Relaxed structures: CaPb3Ge2O8

A uniaxial stress strained CaPb3Ge2O8 along [010]. Positive strain is tensile. Indices refer to the conventional cell of the ordered crystal (C2). The atoms and the rest of the lattice relaxed, so that the only stress is the imposed one.

CaPb3Ge2O8 (C2), relaxed in HSE06:
{"group": "C2", "cell": {"a": 6.971, "b": 9.843, "c": 6.964, "beta": 114.68}, "sites": [["Ca", "2a", 0, 0.2081, 0], ["Ge", "2a", 0, 0.5325, 0], ["Ge", "2b", 0, 0.217, 0.5], ["O", "4c", 0.0759, 0.1053, 0.3464], ["O", "4c", 0.144, 0.6508, 0.9176], ["O", "4c", 0.1465, 0.4218, 0.2038], ["O", "4c", 0.2017, 0.3303, 0.6527], ["Pb", "2a", 0, 0.8391, 0], ["Pb", "2b", 0, 0.5309, 0.5], ["Pb", "2b", 0, 0.906, 0.5]]}

CaPb3Ge2O8 (C2), relaxed in r2SCAN+SOC:
{"group": "C2", "cell": {"a": 6.951, "b": 9.763, "c": 6.931, "beta": 114.46}, "sites": [["Ca", "2a", 0, 0.2087, 0], ["Ge", "2a", 0, 0.5344, 0], ["Ge", "2b", 0, 0.2147, 0.5], ["O", "4c", 0.0752, 0.1026, 0.3438], ["O", "4c", 0.1447, 0.4223, 0.2055], ["O", "4c", 0.1448, 0.6536, 0.9169], ["O", "4c", 0.2022, 0.3292, 0.653], ["Pb", "2a", 0, 0.8441, 0], ["Pb", "2b", 0, 0.5318, 0.5], ["Pb", "2b", 0, 0.9011, 0.5]]}

CaPb3Ge2O8 (C2), -1% uniaxial strain along [010], relaxed in HSE06:
{"group": "C2", "cell": {"a": 6.98, "b": 9.745, "c": 6.977, "beta": 114.76}, "sites": [["Ca", "2a", 0, 0.2076, 0], ["Ge", "2a", 0, 0.5324, 0], ["Ge", "2b", 0, 0.2168, 0.5], ["O", "4c", 0.0761, 0.1043, 0.3467], ["O", "4c", 0.1434, 0.6515, 0.9171], ["O", "4c", 0.1474, 0.4208, 0.2034], ["O", "4c", 0.2017, 0.331, 0.6529], ["Pb", "2a", 0, 0.8415, 0], ["Pb", "2b", 0, 0.5329, 0.5], ["Pb", "2b", 0, 0.9037, 0.5]]}

CaPb3Ge2O8 (C2), -1% uniaxial strain along [010], relaxed in PBEsol:
{"group": "C2", "cell": {"a": 6.891, "b": 9.651, "c": 6.904, "beta": 114.1}, "sites": [["Ca", "2a", 0, 0.2079, 0], ["Ge", "2a", 0, 0.5322, 0], ["Ge", "2b", 0, 0.2167, 0.5], ["O", "4c", 0.0794, 0.103, 0.344], ["O", "4c", 0.1418, 0.6518, 0.9081], ["O", "4c", 0.1536, 0.4171, 0.2011], ["O", "4c", 0.2041, 0.3322, 0.6556], ["Pb", "2a", 0, 0.8473, 0], ["Pb", "2b", 0, 0.5396, 0.5], ["Pb", "2b", 0, 0.8982, 0.5]]}

CaPb3Ge2O8 (C2), -1% uniaxial strain along [010], relaxed in r2SCAN:
{"group": "C2", "cell": {"a": 6.942, "b": 9.675, "c": 6.938, "beta": 114.43}, "sites": [["Ca", "2a", 0, 0.2085, 0], ["Ge", "2a", 0, 0.534, 0], ["Ge", "2b", 0, 0.215, 0.5], ["O", "4c", 0.0771, 0.1023, 0.3448], ["O", "4c", 0.1431, 0.6532, 0.9135], ["O", "4c", 0.1487, 0.4209, 0.2034], ["O", "4c", 0.2029, 0.3296, 0.6541], ["Pb", "2a", 0, 0.847, 0], ["Pb", "2b", 0, 0.5354, 0.5], ["Pb", "2b", 0, 0.8984, 0.5]]}

CaPb3Ge2O8 (C2), -1% uniaxial strain along [010], relaxed in r2SCAN+SOC:
{"group": "C2", "cell": {"a": 6.963, "b": 9.663, "c": 6.944, "beta": 114.55}, "sites": [["Ca", "2a", 0, 0.2081, 0], ["Ge", "2a", 0, 0.5344, 0], ["Ge", "2b", 0, 0.2145, 0.5], ["O", "4c", 0.0752, 0.1015, 0.344], ["O", "4c", 0.1445, 0.6545, 0.9168], ["O", "4c", 0.1451, 0.4215, 0.2055], ["O", "4c", 0.2025, 0.3296, 0.6532], ["Pb", "2a", 0, 0.8465, 0], ["Pb", "2b", 0, 0.5333, 0.5], ["Pb", "2b", 0, 0.8988, 0.5]]}

CaPb3Ge2O8 (C2), -0.5% uniaxial strain along [010], relaxed in HSE06:
{"group": "C2", "cell": {"a": 6.975, "b": 9.794, "c": 6.971, "beta": 114.72}, "sites": [["Ca", "2a", 0, 0.2078, 0], ["Ge", "2a", 0, 0.5324, 0], ["Ge", "2b", 0, 0.2169, 0.5], ["O", "4c", 0.076, 0.1049, 0.3466], ["O", "4c", 0.1437, 0.6511, 0.9174], ["O", "4c", 0.1468, 0.4213, 0.2037], ["O", "4c", 0.2017, 0.3307, 0.6528], ["Pb", "2a", 0, 0.8403, 0], ["Pb", "2b", 0, 0.5319, 0.5], ["Pb", "2b", 0, 0.9049, 0.5]]}

CaPb3Ge2O8 (C2), -0.5% uniaxial strain along [010], relaxed in PBEsol:
{"group": "C2", "cell": {"a": 6.883, "b": 9.7, "c": 6.9, "beta": 114.04}, "sites": [["Ca", "2a", 0, 0.208, 0], ["Ge", "2a", 0, 0.5318, 0], ["Ge", "2b", 0, 0.2171, 0.5], ["O", "4c", 0.0796, 0.1037, 0.3441], ["O", "4c", 0.1417, 0.6511, 0.9079], ["O", "4c", 0.1539, 0.4172, 0.2007], ["O", "4c", 0.2039, 0.3323, 0.6556], ["Pb", "2a", 0, 0.846, 0], ["Pb", "2b", 0, 0.5393, 0.5], ["Pb", "2b", 0, 0.8995, 0.5]]}

CaPb3Ge2O8 (C2), -0.5% uniaxial strain along [010], relaxed in r2SCAN:
{"group": "C2", "cell": {"a": 6.936, "b": 9.724, "c": 6.932, "beta": 114.39}, "sites": [["Ca", "2a", 0, 0.2087, 0], ["Ge", "2a", 0, 0.5339, 0], ["Ge", "2b", 0, 0.2152, 0.5], ["O", "4c", 0.0772, 0.1029, 0.3447], ["O", "4c", 0.1432, 0.6527, 0.9135], ["O", "4c", 0.1486, 0.4212, 0.2033], ["O", "4c", 0.2028, 0.3294, 0.654], ["Pb", "2a", 0, 0.8457, 0], ["Pb", "2b", 0, 0.5348, 0.5], ["Pb", "2b", 0, 0.8996, 0.5]]}

CaPb3Ge2O8 (C2), -0.5% uniaxial strain along [010], relaxed in r2SCAN+SOC:
{"group": "C2", "cell": {"a": 6.957, "b": 9.712, "c": 6.938, "beta": 114.51}, "sites": [["Ca", "2a", 0, 0.2084, 0], ["Ge", "2a", 0, 0.5344, 0], ["Ge", "2b", 0, 0.2146, 0.5], ["O", "4c", 0.0752, 0.102, 0.3439], ["O", "4c", 0.1447, 0.6541, 0.9169], ["O", "4c", 0.1449, 0.4219, 0.2055], ["O", "4c", 0.2024, 0.3294, 0.6531], ["Pb", "2a", 0, 0.8453, 0], ["Pb", "2b", 0, 0.5326, 0.5], ["Pb", "2b", 0, 0.8999, 0.5]]}

CaPb3Ge2O8 (C2), +0.5% uniaxial strain along [010], relaxed in HSE06:
{"group": "C2", "cell": {"a": 6.967, "b": 9.893, "c": 6.958, "beta": 114.63}, "sites": [["Ca", "2a", 0, 0.2083, 0], ["Ge", "2a", 0, 0.5325, 0], ["Ge", "2b", 0, 0.2171, 0.5], ["O", "4c", 0.0758, 0.1059, 0.3462], ["O", "4c", 0.1443, 0.6504, 0.9179], ["O", "4c", 0.146, 0.4223, 0.2041], ["O", "4c", 0.2016, 0.33, 0.6526], ["Pb", "2a", 0, 0.8378, 0], ["Pb", "2b", 0, 0.5299, 0.5], ["Pb", "2b", 0, 0.9073, 0.5]]}

CaPb3Ge2O8 (C2), +0.5% uniaxial strain along [010], relaxed in PBEsol:
{"group": "C2", "cell": {"a": 6.87, "b": 9.798, "c": 6.89, "beta": 113.96}, "sites": [["Ca", "2a", 0, 0.2084, 0], ["Ge", "2a", 0, 0.5315, 0], ["Ge", "2b", 0, 0.2176, 0.5], ["O", "4c", 0.0797, 0.1049, 0.3441], ["O", "4c", 0.1418, 0.65, 0.9078], ["O", "4c", 0.1538, 0.4176, 0.2005], ["O", "4c", 0.2038, 0.332, 0.6554], ["Pb", "2a", 0, 0.8434, 0], ["Pb", "2b", 0, 0.5381, 0.5], ["Pb", "2b", 0, 0.9018, 0.5]]}

CaPb3Ge2O8 (C2), +0.5% uniaxial strain along [010], relaxed in r2SCAN:
{"group": "C2", "cell": {"a": 6.924, "b": 9.822, "c": 6.92, "beta": 114.3}, "sites": [["Ca", "2a", 0, 0.2092, 0], ["Ge", "2a", 0, 0.5339, 0], ["Ge", "2b", 0, 0.2154, 0.5], ["O", "4c", 0.0772, 0.1039, 0.3445], ["O", "4c", 0.1435, 0.6519, 0.9137], ["O", "4c", 0.148, 0.422, 0.2036], ["O", "4c", 0.2026, 0.3289, 0.6539], ["Pb", "2a", 0, 0.8434, 0], ["Pb", "2b", 0, 0.5332, 0.5], ["Pb", "2b", 0, 0.9018, 0.5]]}

CaPb3Ge2O8 (C2), +0.5% uniaxial strain along [010], relaxed in r2SCAN+SOC:
{"group": "C2", "cell": {"a": 6.946, "b": 9.81, "c": 6.925, "beta": 114.42}, "sites": [["Ca", "2a", 0, 0.209, 0], ["Ge", "2a", 0, 0.5344, 0], ["Ge", "2b", 0, 0.2148, 0.5], ["O", "4c", 0.0752, 0.103, 0.3437], ["O", "4c", 0.1445, 0.4227, 0.2055], ["O", "4c", 0.145, 0.6532, 0.917], ["O", "4c", 0.2021, 0.3289, 0.6529], ["Pb", "2a", 0, 0.8429, 0], ["Pb", "2b", 0, 0.5309, 0.5], ["Pb", "2b", 0, 0.9022, 0.5]]}

CaPb3Ge2O8 (C2), +1% uniaxial strain along [010], relaxed in HSE06:
{"group": "C2", "cell": {"a": 6.963, "b": 9.942, "c": 6.95, "beta": 114.6}, "sites": [["Ca", "2a", 0, 0.2085, 0], ["Ge", "2a", 0, 0.5326, 0], ["Ge", "2b", 0, 0.2171, 0.5], ["O", "4c", 0.0757, 0.1064, 0.3459], ["O", "4c", 0.1446, 0.65, 0.9182], ["O", "4c", 0.1454, 0.4229, 0.2045], ["O", "4c", 0.2016, 0.3296, 0.6525], ["Pb", "2a", 0, 0.8367, 0], ["Pb", "2b", 0, 0.5287, 0.5], ["Pb", "2b", 0, 0.9085, 0.5]]}

CaPb3Ge2O8 (C2), +1% uniaxial strain along [010], relaxed in PBEsol:
{"group": "C2", "cell": {"a": 6.864, "b": 9.846, "c": 6.884, "beta": 113.91}, "sites": [["Ca", "2a", 0, 0.2086, 0], ["Ge", "2a", 0, 0.5314, 0], ["Ge", "2b", 0, 0.2179, 0.5], ["O", "4c", 0.0798, 0.1056, 0.3441], ["O", "4c", 0.1419, 0.6494, 0.9078], ["O", "4c", 0.1536, 0.4179, 0.2004], ["O", "4c", 0.2037, 0.3319, 0.6554], ["Pb", "2a", 0, 0.8421, 0], ["Pb", "2b", 0, 0.5375, 0.5], ["Pb", "2b", 0, 0.9031, 0.5]]}

CaPb3Ge2O8 (C2), +1% uniaxial strain along [010], relaxed in r2SCAN:
{"group": "C2", "cell": {"a": 6.919, "b": 9.871, "c": 6.914, "beta": 114.26}, "sites": [["Ca", "2a", 0, 0.2094, 0], ["Ge", "2a", 0, 0.5339, 0], ["Ge", "2b", 0, 0.2155, 0.5], ["O", "4c", 0.0772, 0.1044, 0.3444], ["O", "4c", 0.1437, 0.6514, 0.9139], ["O", "4c", 0.1476, 0.4224, 0.2037], ["O", "4c", 0.2025, 0.3286, 0.6538], ["Pb", "2a", 0, 0.8421, 0], ["Pb", "2b", 0, 0.5324, 0.5], ["Pb", "2b", 0, 0.903, 0.5]]}

CaPb3Ge2O8 (C2), +1% uniaxial strain along [010], relaxed in r2SCAN+SOC:
{"group": "C2", "cell": {"a": 6.941, "b": 9.858, "c": 6.918, "beta": 114.38}, "sites": [["Ca", "2a", 0, 0.2092, 0], ["Ge", "2a", 0, 0.5345, 0], ["Ge", "2b", 0, 0.2149, 0.5], ["O", "4c", 0.0751, 0.1035, 0.3435], ["O", "4c", 0.1439, 0.4232, 0.2058], ["O", "4c", 0.1453, 0.6529, 0.9173], ["O", "4c", 0.2021, 0.3286, 0.6528], ["Pb", "2a", 0, 0.8417, 0], ["Pb", "2b", 0, 0.5299, 0.5], ["Pb", "2b", 0, 0.9034, 0.5]]}

CaPb3Ge2O8 (C2), +1% uniaxial strain along [010], other dimensions held, relaxed in HSE06:
{"group": "C2", "cell": {"a": 6.971, "b": 9.942, "c": 6.964, "beta": 114.68}, "sites": [["Ca", "2a", 0, 0.2084, 0], ["Ge", "2a", 0, 0.5324, 0], ["Ge", "2b", 0, 0.2173, 0.5], ["O", "4c", 0.0756, 0.1066, 0.3462], ["O", "4c", 0.1446, 0.6499, 0.9186], ["O", "4c", 0.1454, 0.4226, 0.2043], ["O", "4c", 0.2016, 0.3299, 0.6523], ["Pb", "2a", 0, 0.8364, 0], ["Pb", "2b", 0, 0.5288, 0.5], ["Pb", "2b", 0, 0.9088, 0.5]]}

CaPb3Ge2O8 (C2), +1% uniaxial strain along [010], other dimensions held, relaxed in PBEsol:
{"group": "C2", "cell": {"a": 6.877, "b": 9.846, "c": 6.894, "beta": 114.0}, "sites": [["Ca", "2a", 0, 0.2084, 0], ["Ge", "2a", 0, 0.5312, 0], ["Ge", "2b", 0, 0.2181, 0.5], ["O", "4c", 0.0796, 0.1057, 0.3443], ["O", "4c", 0.142, 0.6493, 0.9083], ["O", "4c", 0.1533, 0.4178, 0.2006], ["O", "4c", 0.2037, 0.3321, 0.6552], ["Pb", "2a", 0, 0.8417, 0], ["Pb", "2b", 0, 0.5374, 0.5], ["Pb", "2b", 0, 0.9034, 0.5]]}

CaPb3Ge2O8 (C2), +1% uniaxial strain along [010], other dimensions held, relaxed in r2SCAN:
{"group": "C2", "cell": {"a": 6.93, "b": 9.871, "c": 6.926, "beta": 114.34}, "sites": [["Ca", "2a", 0, 0.2093, 0], ["Ge", "2a", 0, 0.5336, 0], ["Ge", "2b", 0, 0.2158, 0.5], ["O", "4c", 0.0771, 0.1046, 0.3447], ["O", "4c", 0.1437, 0.6512, 0.9142], ["O", "4c", 0.1476, 0.4221, 0.2035], ["O", "4c", 0.2024, 0.3289, 0.6536], ["Pb", "2a", 0, 0.8418, 0], ["Pb", "2b", 0, 0.5325, 0.5], ["Pb", "2b", 0, 0.9033, 0.5]]}

CaPb3Ge2O8 (C2), +1% uniaxial strain along [010], other dimensions held, relaxed in r2SCAN+SOC:
{"group": "C2", "cell": {"a": 6.951, "b": 9.858, "c": 6.931, "beta": 114.45}, "sites": [["Ca", "2a", 0, 0.2091, 0], ["Ge", "2a", 0, 0.5343, 0], ["Ge", "2b", 0, 0.2151, 0.5], ["O", "4c", 0.0749, 0.1037, 0.3438], ["O", "4c", 0.1439, 0.423, 0.2057], ["O", "4c", 0.1453, 0.6527, 0.9177], ["O", "4c", 0.202, 0.3288, 0.6526], ["Pb", "2a", 0, 0.8414, 0], ["Pb", "2b", 0, 0.5299, 0.5], ["Pb", "2b", 0, 0.9037, 0.5]]}
